Monoclinic Sr2MnZn2F10 from first principles

The starting structure is that of Ba2Zn3F10 (C2/m), with the Zn on one of its sites replaced by Mn, and Ba replaced by Sr.

VASP relaxed the atoms and the lattice in PBE+U, with PBE PAW potentials (F, Mn_pv, Zn, Sr_sv), a 520 eV cutoff, Gaussian smearing of 0.05 eV, U = 3.9 eV on Mn d and 4×4×3 k-points along the computed cell's own vectors. r2SCAN was run once at that geometry, with no U, from the same starting spins. The spins are collinear and spin–orbit coupling is left out, so no moment has an orbital part. An atom's moment is the part within a sphere round it, so the atoms' moments needn't add up to the cell's. In a test, such moments on V to Ni lay typically 0.2 to 0.4 μB from measured ordered moments. In a test, a search of spin orders like the one below ended with antiparallel spins for three in four known antiferromagnets, and with parallel ones for seven in eight ferromagnets.

Computing times, on virtual CPUs of a shared server
Method | k-points | Work | Runs | Total CPU time
PBE+U (VASP) | 4×4×3 | 1 cell of 30 atoms, relaxed | 5 | 7.1 h
r2SCAN (VASP) | 4×4×3 | 1 cell of 30 atoms, fixed geometry | 1 | 3.5 h
A total includes any relaxation, mostly from another method's geometry, and further runs for band edges, spin states, other properties or references, whose cells and meshes can differ.

A machine-learned potential finds that the relaxed structure, once disturbed, distorts and gains about 20 meV per atom or more. The PBE+U formation energy is against the pure elements, each relaxed by the same method but with no U on Mn. It includes the fitted corrections of Wang et al. (2021) that the Materials Project uses: −0.462 eV for each F and −1.668 eV for each Mn. In a test on known compounds, such values lay typically 0.05 eV per atom from measured enthalpies, and over 0.18 in one case of ten. It doesn't show whether the crystal is stable against other compounds.

The crystal is monoclinic (C2/m). Its 30-atom cell in JSON:
{"lattice_angstrom": [[9.2047, -3.0271, 0.1551], [9.2047, 3.0271, 0.1551], [-2.733, 0.0, 7.344]], "species": ["F", "F", "F", "F", "F", "F", "F", "F", "F", "F", "F", "F", "F", "F", "F", "F", "F", "F", "F", "F", "Mn", "Mn", "Zn", "Zn", "Zn", "Zn", "Sr", "Sr", "Sr", "Sr"], "fractional": [[0.1392, 0.1392, 0.7462], [0.8608, 0.8608, 0.2538], [0.3864, 0.8467, 0.0558], [0.6136, 0.1533, 0.9442], [0.1533, 0.6136, 0.9442], [0.8467, 0.3864, 0.0558], [0.2459, 0.7541, 0.5], [0.7541, 0.2459, 0.5], [0.0114, 0.0114, 0.1754], [0.9886, 0.9886, 0.8246], [0.502, 0.502, 0.1865], [0.498, 0.498, 0.8135], [0.2424, 0.2424, 0.2859], [0.7576, 0.7576, 0.7141], [0.5, 0.0, 0.0], [0.0, 0.5, 0.0], [0.4101, 0.9024, 0.4772], [0.5899, 0.0976, 0.5228], [0.0976, 0.5899, 0.5228], [0.9024, 0.4101, 0.4772], [0.0765, 0.0765, 0.449], [0.9235, 0.9235, 0.551], [0.2617, 0.7383, 0.0], [0.7383, 0.2617, 0.0], [0.1771, 0.1771, 0.0256], [0.8229, 0.8229, 0.9744], [0.3829, 0.3829, 0.2946], [0.6171, 0.6171, 0.7054], [0.28, 0.28, 0.686], [0.72, 0.72, 0.314]]}

Spin moments in μB, in the same order of atoms:
PBE+U: 0.02 −0.02 0.00 0.00 0.00 0.00 0.00 0.00 0.02 −0.02 0.00 0.00 0.00 0.00 0.00 0.00 0.02 −0.02 −0.02 0.02 4.67 −4.67 0.00 0.00 0.00 0.00 0.00 0.00 0.00 0.00
r2SCAN: 0.02 −0.02 0.00 0.00 0.00 0.00 0.00 0.00 0.03 −0.03 0.00 0.00 0.00 0.00 0.00 0.00 0.03 −0.03 −0.03 0.03 4.61 −4.61 0.00 0.00 0.00 0.00 0.00 0.00 0.00 0.00

Property | Method and value
Net spin moment of the 30-atom cell | PBE+U gives 0.00 μB, r2SCAN gives 0.00 μB
Formation energy | PBE+U gives −3.275 eV/atom
Volume | PBE+U gives 13.73 Å³ per atom

In PBE+U the state given has antiparallel spins that cancel, and a gap at the computed k-points. Its spins started with sizes of 5 μB on Mn. The crystal was first relaxed from a start with parallel spins, and one other pattern of signs was then tried at that geometry. That lay 3 meV per atom of Mn below the first state, so it was relaxed in its turn and is the one given. The first had parallel spins, with a net moment of 10.00 μB for this cell. So small a difference leaves the true order open. The relaxation kept the symmetry of the atoms and their starting spins. Any distortions of under 0.02 Å were then averaged out.